Relaxed structures: Si5C

In Si5C, one C atom in 8 was replaced by B, S or Ge. All runs used one cell of 48 atoms, in which the atoms and the lattice relaxed.

Si5C (P-4m2), relaxed in r2SCAN:
{"group": "P-4m2", "cell": {"a": 3.592, "c": 15.256}, "sites": [["C", "2g", 0, 0.5, 0.44], ["Si", "1a", 0, 0, 0], ["Si", "1c", 0.5, 0.5, 0.5], ["Si", "2e", 0, 0, 0.3741], ["Si", "2f", 0.5, 0.5, 0.187], ["Si", "2g", 0, 0.5, 0.0935], ["Si", "2g", 0, 0.5, 0.72]]}

Si5C (P-4m2), relaxed in PBEsol:
{"group": "P-4m2", "cell": {"a": 3.588, "c": 15.161}, "sites": [["C", "2g", 0, 0.5, 0.5585], ["Si", "1b", 0.5, 0.5, 0], ["Si", "1d", 0, 0, 0.5], ["Si", "2e", 0, 0, 0.1884], ["Si", "2f", 0.5, 0.5, 0.377], ["Si", "2g", 0, 0.5, 0.282], ["Si", "2g", 0, 0.5, 0.9058]]}

Si5C (P-4m2), relaxed in r2SCAN+SOC:
{"group": "P-4m2", "cell": {"a": 3.591, "c": 15.259}, "sites": [["C", "2g", 0, 0.5, 0.56], ["Si", "1b", 0.5, 0.5, 0], ["Si", "1d", 0, 0, 0.5], ["Si", "2e", 0, 0, 0.187], ["Si", "2f", 0.5, 0.5, 0.3741], ["Si", "2g", 0, 0.5, 0.28], ["Si", "2g", 0, 0.5, 0.9065]]}

Si5C (P-4m2), relaxed in HISS:
{"group": "P-4m2", "cell": {"a": 3.569, "c": 15.196}, "sites": [["C", "2g", 0, 0.5, 0.44], ["Si", "1a", 0, 0, 0], ["Si", "1c", 0.5, 0.5, 0.5], ["Si", "2e", 0, 0, 0.3746], ["Si", "2f", 0.5, 0.5, 0.1872], ["Si", "2g", 0, 0.5, 0.0936], ["Si", "2g", 0, 0.5, 0.7196]]}

Si5C (P-4m2), relaxed in HSE06:
{"group": "P-4m2", "cell": {"a": 3.583, "c": 15.234}, "sites": [["C", "2g", 0, 0.5, 0.5596], ["Si", "1b", 0.5, 0.5, 0], ["Si", "1d", 0, 0, 0.5], ["Si", "2e", 0, 0, 0.1874], ["Si", "2f", 0.5, 0.5, 0.375], ["Si", "2g", 0, 0.5, 0.2807], ["Si", "2g", 0, 0.5, 0.9063]]}

B substituting for C in Si5C (P-4m2), 1 in 8, relaxed in r2SCAN:
48
Lattice="0 7.1897 0 -7.1545 0 0 3.5772 3.5949 15.4032" pbc="T T T"
Si -5.366 3.595 1.428
Si -1.789 3.595 1.379
Si -5.366 7.19 1.435
Si -1.789 7.19 1.454
Si -3.548 3.595 2.842
Si -0.029 3.595 2.842
Si -3.586 7.19 2.903
Si 0.009 7.19 2.903
Si -3.582 1.827 4.287
Si 0.005 1.827 4.287
Si -3.582 5.363 4.287
Si 0.005 5.363 4.287
Si -1.789 1.802 5.762
Si -5.366 1.866 5.76
Si -5.366 5.324 5.76
Si -1.789 5.388 5.762
B -5.366 7.19 6.744
C -5.366 3.595 6.771
C -1.789 3.595 6.761
C -1.789 7.19 6.772
Si -3.563 3.595 7.722
Si -0.015 3.595 7.722
Si -3.551 7.19 7.705
Si -0.026 7.19 7.705
C -3.545 5.363 8.665
C -0.032 5.363 8.665
C -3.545 9.016 8.665
C -0.032 9.016 8.665
Si 1.789 5.393 9.626
Si 1.789 8.987 9.626
Si -1.789 5.365 9.67
Si -1.789 9.015 9.67
Si -1.789 3.595 11.144
Si 1.789 3.595 11.085
Si -1.789 7.19 11.099
Si 1.789 7.19 11.081
Si -3.591 3.595 12.53
Si 0.014 3.595 12.53
Si -3.582 7.19 12.521
Si 0.005 7.19 12.521
Si -3.58 5.391 13.961
Si 0.003 5.391 13.961
Si -3.58 8.989 13.961
Si 0.003 8.989 13.961
Si -1.789 5.392 15.4
Si 1.789 5.375 15.398
Si -1.789 8.988 15.4
Si 1.789 9.004 15.398

B substituting for C in Si5C (P-4m2), 1 in 8, relaxed in PBEsol:
48
Lattice="0 7.176 0 -7.1426 0 0 3.5713 3.588 15.3292" pbc="T T T"
Si -5.357 3.588 1.43
Si -1.786 3.588 1.373
Si -5.357 7.176 1.436
Si -1.786 7.176 1.466
Si -3.538 3.588 2.841
Si -0.033 3.588 2.841
Si -3.584 7.176 2.911
Si 0.013 7.176 2.911
Si -3.576 1.827 4.292
Si 0.005 1.827 4.292
Si -3.576 5.349 4.292
Si 0.005 5.349 4.292
Si -1.786 1.799 5.768
Si -5.357 1.865 5.768
Si -5.357 5.311 5.768
Si -1.786 5.377 5.768
C -1.786 3.588 6.745
B -5.357 7.176 6.728
C -5.357 3.588 6.764
C -1.786 7.176 6.753
Si -3.555 3.588 7.685
Si -0.016 3.588 7.685
Si -3.542 7.176 7.67
Si -0.029 7.176 7.67
C -3.538 5.356 8.604
C -0.033 5.356 8.604
C -3.538 8.996 8.604
C -0.033 8.996 8.604
Si 1.786 5.388 9.538
Si 1.786 8.964 9.538
Si -1.786 5.353 9.594
Si -1.786 8.999 9.594
Si 1.786 3.588 10.996
Si -1.786 7.176 11.025
Si 1.786 7.176 11.002
Si -1.786 3.588 11.072
Si -3.578 7.176 12.445
Si 0.007 7.176 12.445
Si -3.591 3.588 12.451
Si 0.02 3.588 12.451
Si -3.575 5.379 13.885
Si 0.004 5.379 13.885
Si -3.575 8.973 13.885
Si 0.004 8.973 13.885
Si -1.786 5.381 15.325
Si 1.786 5.358 15.326
Si -1.786 8.971 15.325
Si 1.786 8.994 15.326

B substituting for C in Si5C (P-4m2), 1 in 8, relaxed in HISS:
48
Lattice="0 7.1461 0 -7.1081 0 0 3.554 3.573 15.3448" pbc="T T T"
Si -5.331 3.573 1.423
Si -1.777 3.573 1.372
Si -5.331 7.146 1.429
Si -1.777 7.146 1.449
Si -3.523 3.573 2.833
Si -0.031 3.573 2.833
Si -3.563 7.146 2.896
Si 0.009 7.146 2.896
Si -3.558 1.816 4.273
Si 0.004 1.816 4.273
Si -3.558 5.33 4.273
Si 0.004 5.33 4.273
Si -5.331 1.858 5.745
Si -5.331 5.288 5.745
Si -1.777 1.789 5.751
Si -1.777 5.357 5.751
C -5.331 3.573 6.747
C -1.777 3.573 6.737
B -5.331 7.146 6.721
C -1.777 7.146 6.748
Si -3.54 3.573 7.693
Si -0.014 3.573 7.693
Si -3.527 7.146 7.679
Si -0.027 7.146 7.679
C -3.522 5.331 8.634
C -0.032 5.331 8.634
C -3.522 8.962 8.634
C -0.032 8.962 8.634
Si -1.777 5.333 9.627
Si 1.777 5.36 9.581
Si 1.777 8.932 9.581
Si -1.777 8.959 9.627
Si 1.777 3.573 11.037
Si 1.777 7.146 11.033
Si -1.777 3.573 11.098
Si -1.777 7.146 11.054
Si -3.568 3.573 12.479
Si 0.014 3.573 12.479
Si -3.56 7.146 12.47
Si 0.006 7.146 12.47
Si -3.557 5.358 13.905
Si 0.003 5.358 13.905
Si -3.557 8.934 13.905
Si 0.003 8.934 13.905
Si 1.777 5.341 15.339
Si -1.777 5.359 15.341
Si -1.777 8.933 15.341
Si 1.777 8.951 15.339

B substituting for C in Si5C (P-4m2), 1 in 8, relaxed in HSE06:
48
Lattice="0 7.1744 0 -7.1372 0 0 3.5686 3.5872 15.3794" pbc="T T T"
Si -5.353 3.587 1.428
Si -1.784 3.587 1.376
Si -5.353 7.174 1.435
Si -1.784 7.174 1.457
Si -3.537 3.587 2.843
Si -0.031 3.587 2.843
Si -3.579 7.174 2.907
Si 0.01 7.174 2.907
Si -3.573 1.824 4.289
Si 0.005 1.824 4.289
Si -3.573 5.35 4.289
Si 0.005 5.35 4.289
Si -1.784 1.797 5.769
Si -5.353 1.864 5.766
Si -5.353 5.311 5.766
Si -1.784 5.377 5.769
B -5.353 7.174 6.741
C -5.353 3.587 6.769
C -1.784 3.587 6.756
C -1.784 7.174 6.767
Si -3.554 3.587 7.711
Si -0.015 3.587 7.711
Si -3.541 7.174 7.695
Si -0.028 7.174 7.695
C -3.536 5.353 8.646
C -0.032 5.353 8.646
C -3.536 8.996 8.646
C -0.032 8.996 8.646
Si -1.784 5.353 9.643
Si 1.784 5.383 9.594
Si -1.784 8.996 9.643
Si 1.784 8.966 9.594
Si -1.784 3.587 11.12
Si 1.784 3.587 11.054
Si -1.784 7.174 11.074
Si 1.784 7.174 11.053
Si -3.585 3.587 12.503
Si 0.016 3.587 12.503
Si -3.575 7.174 12.495
Si 0.006 7.174 12.495
Si -3.572 5.379 13.935
Si 0.003 5.379 13.935
Si -3.572 8.97 13.935
Si 0.003 8.97 13.935
Si -1.784 5.38 15.376
Si 1.784 5.361 15.374
Si -1.784 8.969 15.376
Si 1.784 8.988 15.374

S substituting for C in Si5C (P-4m2), 1 in 8, relaxed in r2SCAN:
48
Lattice="0 7.2935 0 -7.2784 0 0 3.6392 3.6467 15.1617" pbc="T T T"
Si -1.82 3.647 1.315
Si -5.459 3.647 1.413
Si -5.459 7.293 1.42
Si -1.82 7.293 1.467
Si -3.591 3.647 2.77
Si -0.048 3.647 2.77
Si -3.662 7.293 2.87
Si 0.023 7.293 2.87
Si -3.594 1.867 4.223
Si -0.046 1.867 4.223
Si -3.594 5.427 4.223
Si -0.046 5.427 4.223
Si -5.459 2.179 5.513
Si -5.459 5.115 5.513
Si -1.82 1.854 5.7
Si -1.82 5.44 5.7
S -5.459 7.293 6.547
C -1.82 7.293 6.635
C -5.459 3.647 6.703
C -1.82 3.647 6.678
Si -3.598 3.647 7.625
Si -0.042 3.647 7.625
Si -3.396 7.293 7.705
Si -0.243 7.293 7.705
C -3.609 5.482 8.529
C -0.03 5.482 8.529
C -3.609 9.105 8.529
C -0.03 9.105 8.529
Si -1.82 5.472 9.542
Si 1.82 5.486 9.485
Si -1.82 9.115 9.542
Si 1.82 9.101 9.485
Si -1.82 3.647 10.934
Si 1.82 3.647 10.882
Si 1.82 7.293 10.924
Si -1.82 7.293 10.957
Si -3.649 3.647 12.311
Si 0.01 3.647 12.311
Si -3.651 7.293 12.349
Si 0.012 7.293 12.349
Si -3.64 5.453 13.74
Si 0.001 5.453 13.74
Si -3.64 9.134 13.74
Si 0.001 9.134 13.74
Si 1.82 5.429 15.149
Si 1.82 9.158 15.149
Si -1.82 5.467 15.16
Si -1.82 9.12 15.16

S substituting for C in Si5C (P-4m2), 1 in 8, relaxed in PBEsol:
48
Lattice="0 7.3177 0 -7.3025 0 0 3.6513 3.6589 14.9193" pbc="T T T"
Si -5.477 1.828 0
Si -5.477 5.49 0
Si -1.826 3.659 1.31
Si -5.477 3.659 1.412
Si -5.477 7.318 1.415
Si -1.826 7.318 1.467
Si -3.603 3.659 2.763
Si -0.048 3.659 2.763
Si -3.676 7.318 2.862
Si 0.024 7.318 2.862
Si -3.599 1.871 4.21
Si -0.052 1.871 4.21
Si -3.599 5.447 4.21
Si -0.052 5.447 4.21
Si -5.477 2.167 5.5
Si -5.477 5.151 5.5
Si -1.826 1.863 5.697
Si -1.826 5.454 5.697
S -5.477 7.318 6.455
C -5.477 3.659 6.65
C -1.826 3.659 6.623
C -1.826 7.318 6.569
Si -3.613 3.659 7.504
Si -0.038 3.659 7.504
Si -3.419 7.318 7.577
Si -0.232 7.318 7.577
C -3.626 5.501 8.34
C -0.025 5.501 8.34
C -3.626 9.135 8.34
C -0.025 9.135 8.34
Si -1.826 5.485 9.314
Si 1.826 5.505 9.256
Si 1.826 9.131 9.256
Si -1.826 9.151 9.314
Si -1.826 3.659 10.713
Si 1.826 3.659 10.653
Si -1.826 7.318 10.729
Si 1.826 7.318 10.694
Si -3.665 3.659 12.081
Si 0.014 3.659 12.081
Si -3.665 7.318 12.116
Si 0.014 7.318 12.116
Si -3.652 5.473 13.504
Si 0 5.473 13.504
Si -3.652 9.163 13.504
Si 0 9.163 13.504
Si 1.826 5.444 14.908
Si 1.826 9.192 14.908

S substituting for C in Si5C (P-4m2), 1 in 8, relaxed in HISS:
48
Lattice="0 7.2543 0 -7.229 0 0 3.6145 3.6271 15.0831" pbc="T T T"
Si -1.807 3.627 1.312
Si -5.422 3.627 1.407
Si -5.422 7.254 1.414
Si -1.807 7.254 1.464
Si -3.567 3.627 2.762
Si -0.047 3.627 2.762
Si -3.639 7.254 2.861
Si 0.025 7.254 2.861
Si -3.574 1.857 4.21
Si -0.04 1.857 4.21
Si -3.574 5.397 4.21
Si -0.04 5.397 4.21
Si -5.422 2.167 5.507
Si -5.422 5.087 5.507
Si -1.807 1.839 5.676
Si -1.807 5.415 5.676
S -5.422 7.254 6.519
C -1.807 3.627 6.647
C -1.807 7.254 6.6
C -5.422 3.627 6.68
Si -3.576 3.627 7.589
Si -0.039 3.627 7.589
Si -3.378 7.254 7.66
Si -0.236 7.254 7.66
C -3.586 5.455 8.479
C -0.029 5.455 8.479
C -3.586 9.054 8.479
C -0.029 9.054 8.479
Si 1.807 5.459 9.424
Si 1.807 9.05 9.424
Si -1.807 5.444 9.482
Si -1.807 9.065 9.482
Si 1.807 3.627 10.814
Si -1.807 3.627 10.867
Si -1.807 7.254 10.892
Si 1.807 7.254 10.86
Si -3.624 3.627 12.241
Si 0.01 3.627 12.241
Si -3.626 7.254 12.28
Si 0.012 7.254 12.28
Si -3.616 5.423 13.665
Si 0.001 5.423 13.665
Si -3.616 9.085 13.665
Si 0.001 9.085 13.665
Si -1.807 5.438 15.08
Si 1.807 5.4 15.072
Si -1.807 9.071 15.08
Si 1.807 9.109 15.072

S substituting for C in Si5C (P-4m2), 1 in 8, relaxed in HSE06:
48
Lattice="0 7.2963 0 -7.2641 0 0 3.6321 3.6481 15.0792" pbc="T T T"
Si -5.448 1.821 0
Si -5.448 5.475 0
Si -1.816 3.648 1.311
Si -5.448 3.648 1.412
Si -5.448 7.296 1.419
Si -1.816 7.296 1.47
Si -3.583 3.648 2.768
Si -0.049 3.648 2.768
Si -3.657 7.296 2.871
Si 0.025 7.296 2.871
Si -3.588 1.869 4.22
Si -0.044 1.869 4.22
Si -3.588 5.427 4.22
Si -0.044 5.427 4.22
Si -5.448 2.18 5.518
Si -5.448 5.116 5.518
Si -1.816 1.854 5.697
Si -1.816 5.442 5.697
S -5.448 7.296 6.507
C -1.816 7.296 6.608
C -5.448 3.648 6.689
C -1.816 3.648 6.658
Si -3.594 3.648 7.588
Si -0.038 3.648 7.588
Si -3.398 7.296 7.656
Si -0.234 7.296 7.656
C -3.605 5.487 8.465
C -0.027 5.487 8.465
C -3.605 9.106 8.465
C -0.027 9.106 8.465
Si 1.816 5.491 9.407
Si 1.816 9.102 9.407
Si -1.816 5.474 9.464
Si -1.816 9.119 9.464
Si 1.816 3.648 10.8
Si 1.816 7.296 10.846
Si -1.816 3.648 10.854
Si -1.816 7.296 10.878
Si -3.643 3.648 12.231
Si 0.011 3.648 12.231
Si -3.644 7.296 12.271
Si 0.012 7.296 12.271
Si -3.632 5.454 13.658
Si 0 5.454 13.658
Si -3.632 9.138 13.658
Si 0 9.138 13.658
Si 1.816 5.429 15.068
Si 1.816 9.164 15.068

Ge substituting for C in Si5C (P-4m2), 1 in 8, relaxed in r2SCAN:
48
Lattice="0 7.2645 0 -7.2656 0 0 3.6328 3.6323 15.3674" pbc="T T T"
Si -5.449 1.82 0.004
Si -5.449 5.445 0.004
Si -1.816 3.632 1.281
Si -5.449 3.632 1.437
Si -5.449 7.265 1.431
Si -1.816 7.265 1.463
Si -3.55 3.632 2.755
Si -0.083 3.632 2.755
Si -3.648 7.265 2.882
Si 0.015 7.265 2.882
Si -3.582 1.875 4.231
Si -0.051 1.875 4.231
Si -3.582 5.389 4.231
Si -0.051 5.389 4.231
Si -5.449 2.117 5.543
Si -5.449 5.147 5.543
Si -1.816 1.837 5.749
Si -1.816 5.427 5.749
Ge -5.449 7.265 6.599
C -5.449 3.632 6.748
C -1.816 3.632 6.763
C -1.816 7.265 6.788
Si -3.593 3.632 7.724
Si -0.039 3.632 7.724
Si -3.449 7.265 7.799
Si -0.184 7.265 7.799
C -3.58 5.415 8.685
C -0.053 5.415 8.685
C -3.58 9.115 8.685
C -0.053 9.115 8.685
Si -1.816 5.403 9.724
Si 1.816 5.447 9.657
Si -1.816 9.126 9.724
Si 1.816 9.082 9.657
Si 1.816 3.632 11.089
Si -1.816 7.265 11.108
Si 1.816 7.265 11.087
Si -1.816 3.632 11.17
Si -3.646 3.632 12.526
Si 0.013 3.632 12.526
Si -3.639 7.265 12.519
Si 0.006 7.265 12.519
Si -3.629 5.442 13.938
Si -0.004 5.442 13.938
Si -3.629 9.087 13.938
Si -0.004 9.087 13.938
Si 1.816 5.404 15.338
Si 1.816 9.125 15.338

Ge substituting for C in Si5C (P-4m2), 1 in 8, relaxed in PBEsol:
48
Lattice="0 7.2497 0 -7.2588 0 0 3.6294 3.6248 15.27" pbc="T T T"
Si -5.444 1.82 0.008
Si -5.444 5.429 0.008
Si -1.815 3.625 1.255
Si -5.444 7.25 1.433
Si -5.444 3.625 1.452
Si -1.815 7.25 1.482
Si -3.53 3.625 2.748
Si -0.099 3.625 2.748
Si -3.651 7.25 2.892
Si 0.021 7.25 2.892
Si -3.567 1.877 4.234
Si -0.063 1.877 4.234
Si -3.567 5.373 4.234
Si -0.063 5.373 4.234
Si -5.444 2.133 5.529
Si -5.444 5.117 5.529
Si -1.815 1.829 5.767
Si -1.815 5.421 5.767
Ge -5.444 7.25 6.556
C -5.444 3.625 6.747
C -1.815 3.625 6.747
C -1.815 7.25 6.76
Si -3.593 3.625 7.677
Si -0.036 3.625 7.677
Si -3.445 7.25 7.757
Si -0.184 7.25 7.757
C -3.579 5.405 8.61
C -0.05 5.405 8.61
C -3.579 9.094 8.61
C -0.05 9.094 8.61
Si 1.815 5.44 9.545
Si 1.815 9.059 9.545
Si -1.815 5.389 9.623
Si -1.815 9.11 9.623
Si 1.815 3.625 10.982
Si -1.815 7.25 11.012
Si 1.815 7.25 10.987
Si -1.815 3.625 11.078
Si -3.646 3.625 12.422
Si 0.017 3.625 12.422
Si -3.638 7.25 12.419
Si 0.009 7.25 12.419
Si -3.623 5.429 13.841
Si -0.006 5.429 13.841
Si -3.623 9.071 13.841
Si -0.006 9.071 13.841
Si 1.815 5.377 15.236
Si 1.815 9.123 15.236

Ge substituting for C in Si5C (P-4m2), 1 in 8, relaxed in r2SCAN+SOC:
48
Lattice="0 7.2637 0 -7.2653 0 0 3.6326 3.6318 15.3688" pbc="T T T"
Si -5.449 1.819 0.004
Si -5.449 5.444 0.004
Si -1.816 3.632 1.282
Si -5.449 3.632 1.436
Si -5.449 7.264 1.431
Si -1.816 7.264 1.463
Si -3.55 3.632 2.755
Si -0.082 3.632 2.755
Si -3.648 7.264 2.882
Si 0.015 7.264 2.882
Si -3.582 1.875 4.232
Si -0.05 1.875 4.232
Si -3.582 5.389 4.232
Si -0.05 5.389 4.232
Si -5.449 2.117 5.544
Si -5.449 5.146 5.544
Si -1.816 1.837 5.749
Si -1.816 5.427 5.749
Ge -5.449 7.264 6.6
C -5.449 3.632 6.75
C -1.816 3.632 6.763
C -1.816 7.264 6.788
Si -3.593 3.632 7.724
Si -0.04 3.632 7.724
Si -3.449 7.264 7.799
Si -0.184 7.264 7.799
C -3.58 5.414 8.686
C -0.053 5.414 8.686
C -3.58 9.114 8.686
C -0.053 9.114 8.686
Si -1.816 5.402 9.726
Si 1.816 5.446 9.657
Si -1.816 9.125 9.726
Si 1.816 9.081 9.657
Si 1.816 3.632 11.09
Si -1.816 7.264 11.109
Si 1.816 7.264 11.088
Si -1.816 3.632 11.172
Si -3.646 3.632 12.527
Si 0.013 3.632 12.527
Si -3.639 7.264 12.52
Si 0.006 7.264 12.52
Si -3.629 5.441 13.94
Si -0.004 5.441 13.94
Si -3.629 9.086 13.94
Si -0.004 9.086 13.94
Si 1.816 5.404 15.339
Si 1.816 9.124 15.339

Ge substituting for C in Si5C (P-4m2), 1 in 8, relaxed in HISS:
48
Lattice="0 7.218 0 -7.2166 0 0 3.6083 3.609 15.3171" pbc="T T T"
Si -5.412 1.808 0.005
Si -5.412 5.41 0.005
Si -1.804 3.609 1.275
Si -5.412 3.609 1.434
Si -5.412 7.218 1.428
Si -1.804 7.218 1.458
Si -3.523 3.609 2.747
Si -0.085 3.609 2.747
Si -3.623 7.218 2.875
Si 0.015 7.218 2.875
Si -3.556 1.865 4.22
Si -0.052 1.865 4.22
Si -3.556 5.353 4.22
Si -0.052 5.353 4.22
Si -5.412 2.106 5.527
Si -5.412 5.112 5.527
Si -1.804 1.822 5.738
Si -1.804 5.396 5.738
Ge -5.412 7.218 6.576
C -5.412 3.609 6.725
C -1.804 3.609 6.742
C -1.804 7.218 6.766
Si -3.572 3.609 7.698
Si -0.036 3.609 7.698
Si -3.427 7.218 7.775
Si -0.182 7.218 7.775
C -3.558 5.381 8.66
C -0.05 5.381 8.66
C -3.558 9.055 8.66
C -0.05 9.055 8.66
Si 1.804 5.413 9.62
Si 1.804 9.024 9.62
Si -1.804 5.369 9.686
Si -1.804 9.067 9.686
Si 1.804 7.218 11.049
Si -1.804 3.609 11.128
Si 1.804 3.609 11.05
Si -1.804 7.218 11.068
Si -3.62 3.609 12.482
Si 0.012 3.609 12.482
Si -3.614 7.218 12.476
Si 0.006 7.218 12.476
Si -3.604 5.406 13.891
Si -0.005 5.406 13.891
Si -3.604 9.03 13.891
Si -0.005 9.03 13.891
Si 1.804 5.369 15.286
Si 1.804 9.067 15.286

Ge substituting for C in Si5C (P-4m2), 1 in 8, relaxed in HSE06:
48
Lattice="0 7.2482 0 -7.2476 0 0 3.6238 3.6241 15.3493" pbc="T T T"
Si -5.436 1.817 0.006
Si -5.436 5.432 0.006
Si -1.812 3.624 1.272
Si -5.436 3.624 1.441
Si -5.436 7.248 1.432
Si -1.812 7.248 1.468
Si -3.534 3.624 2.753
Si -0.089 3.624 2.753
Si -3.641 7.248 2.887
Si 0.017 7.248 2.887
Si -3.569 1.874 4.234
Si -0.054 1.874 4.234
Si -3.569 5.374 4.234
Si -0.054 5.374 4.234
Si -5.436 2.122 5.541
Si -5.436 5.127 5.541
Si -1.812 1.83 5.759
Si -1.812 5.418 5.759
Ge -5.436 7.248 6.587
C -5.436 3.624 6.751
C -1.812 3.624 6.763
C -1.812 7.248 6.784
Si -3.587 3.624 7.716
Si -0.037 3.624 7.716
Si -3.44 7.248 7.793
Si -0.183 7.248 7.793
C -3.573 5.403 8.672
C -0.051 5.403 8.672
C -3.573 9.093 8.672
C -0.051 9.093 8.672
Si 1.812 5.436 9.632
Si 1.812 9.06 9.632
Si -1.812 5.39 9.702
Si -1.812 9.106 9.702
Si -1.812 3.624 11.15
Si 1.812 3.624 11.066
Si -1.812 7.248 11.086
Si 1.812 7.248 11.066
Si -3.637 3.624 12.505
Si 0.013 3.624 12.505
Si -3.63 7.248 12.499
Si 0.006 7.248 12.499
Si -3.619 5.429 13.919
Si -0.005 5.429 13.919
Si -3.619 9.068 13.919
Si -0.005 9.068 13.919
Si 1.812 5.387 15.318
Si 1.812 9.109 15.318
